Relaxed structures: CuGaSSe

In CuGaSSe, every Cu atom was replaced by Li, Ag or Au. Each began in the structure of CuGaSSe, and the atoms and the lattice relaxed within its symmetry.

AgGaSSe (I212121), relaxed in PBE (GPAW):
{"group": "I2_12_12_1", "cell": {"a": 5.824, "b": 5.995, "c": 10.995}, "sites": [["Ag", "4c", 0, 0.25, 0.1082], ["Ga", "4c", 0, 0.25, 0.6227], ["S", "4b", 0.25, 0.4597, 0.5], ["Se", "4a", 0.2304, 0, 0.75]]}
